Relaxed structures: Zr3N2

In Zr3N2, one N atom in 12 was replaced by C or O. All runs used one cell of 30 atoms, in which the atoms and the lattice relaxed.

C substituting for N in Zr3N2 (R-3c), 1 in 12, relaxed in r2SCAN (VASP):
30
Lattice="2.8289 -4.8999 0 2.8289 4.8999 0 0 0 15.7534" pbc="T T T"
N 2.829 -1.633 0.103
Zr 1.91 0.039 1.328
Zr 4.669 1.634 1.328
Zr 1.908 3.226 1.328
N 0 0 2.551
N 2.829 1.633 2.718
Zr 3.748 -3.306 3.941
Zr 0.921 -1.593 3.941
Zr 3.818 -0.001 3.941
N 2.829 -1.633 5.169
N 0 0 5.334
Zr 1.91 -3.227 6.562
Zr 4.669 -1.632 6.562
Zr 1.908 -0.04 6.562
N 2.829 1.633 7.781
N 2.829 -1.633 7.951
Zr 3.75 0.042 9.177
Zr 0.99 1.632 9.177
Zr 3.747 3.227 9.177
N 0 0 10.399
N 2.829 1.633 10.562
Zr 1.909 -3.3 11.805
Zr 4.732 -1.597 11.805
Zr 1.846 -0.003 11.805
N 2.829 -1.633 13.043
C 0 0 13.224
Zr 3.759 -3.209 14.445
Zr 0.999 -1.651 14.445
Zr 3.729 -0.04 14.445
N 2.829 1.633 15.691

C substituting for N in Zr3N2 (R-3c), 1 in 12, relaxed in PBEsol (Quantum ESPRESSO):
30
Lattice="2.8049 -4.8583 0 2.8049 4.8583 0 0 0 15.6212" pbc="T T T"
N 2.805 -1.619 0.107
Zr 1.894 0.04 1.315
Zr 4.628 1.621 1.315
Zr 1.893 3.198 1.315
N 0 0 2.527
N 2.805 1.619 2.698
Zr 3.716 -3.279 3.908
Zr 0.912 -1.579 3.908
Zr 3.787 -0.001 3.908
N 2.805 -1.619 5.123
N 0 0 5.291
Zr 1.894 -3.199 6.507
Zr 4.628 -1.619 6.507
Zr 1.893 -0.041 6.507
N 2.805 1.619 7.714
N 2.805 -1.619 7.887
Zr 3.718 0.042 9.101
Zr 0.983 1.618 9.101
Zr 3.714 3.198 9.101
N 0 0 10.312
N 2.805 1.619 10.474
Zr 1.892 -3.271 11.706
Zr 4.692 -1.584 11.706
Zr 1.831 -0.003 11.706
N 2.805 -1.619 12.93
C 0 0 13.113
Zr 3.727 -3.18 14.324
Zr 0.993 -1.638 14.324
Zr 3.695 -0.041 14.324
N 2.805 1.619 15.559

O substituting for N in Zr3N2 (R-3c), 1 in 12, relaxed in r2SCAN (VASP):
30
Lattice="2.8243 -4.8918 0 2.8243 4.8918 0 0 0 15.7091" pbc="T T T"
N 2.824 -1.631 0.068
Zr 1.904 0.04 1.308
Zr 4.662 1.629 1.308
Zr 1.907 3.222 1.308
N 0 0 2.539
N 2.824 1.631 2.698
Zr 0.918 -1.591 3.928
Zr 3.812 0 3.928
Zr 0.919 1.59 3.928
N 2.824 -1.631 5.156
N 0 0 5.319
Zr 1.905 -3.221 6.546
Zr 4.661 -1.631 6.546
Zr 1.906 -0.04 6.546
N 2.824 1.631 7.778
N 2.824 -1.631 7.939
Zr 3.744 0.038 9.165
Zr 0.985 1.63 9.165
Zr 3.743 3.223 9.165
N 0 0 10.416
N 2.824 1.631 10.558
Zr 1.857 0.002 11.764
Zr 4.719 1.607 11.764
Zr 1.898 3.283 11.764
N 2.824 -1.631 13.007
O 0 0 13.164
Zr 3.753 -3.208 14.41
Zr 0.994 -1.646 14.41
Zr 3.726 -0.038 14.41
N 2.824 1.631 15.629

O substituting for N in Zr3N2 (R-3c), 1 in 12, relaxed in PBEsol (Quantum ESPRESSO):
30
Lattice="2.7995 -4.8488 0 2.7995 4.8488 0 0 0 15.5845" pbc="T T T"
N 2.799 -1.616 0.071
Zr 1.889 0.041 1.298
Zr 4.62 1.615 1.298
Zr 1.89 3.193 1.298
N 0 0 2.515
N 2.799 1.616 2.679
Zr 0.91 -1.576 3.897
Zr 3.779 0 3.897
Zr 0.91 1.576 3.897
N 2.799 -1.616 5.112
N 0 0 5.279
Zr 1.889 -3.192 6.494
Zr 4.619 -1.617 6.494
Zr 1.89 -0.04 6.494
N 2.799 1.616 7.714
N 2.799 -1.616 7.878
Zr 3.711 0.039 9.092
Zr 0.978 1.616 9.092
Zr 3.71 3.194 9.092
N 0 0 10.328
N 2.799 1.616 10.477
Zr 1.837 0.002 11.673
Zr 4.679 1.59 11.673
Zr 1.882 3.257 11.673
N 2.799 -1.616 12.902
O 0 0 13.063
Zr 3.718 -3.18 14.294
Zr 0.986 -1.63 14.294
Zr 3.694 -0.039 14.294
N 2.799 1.616 15.502
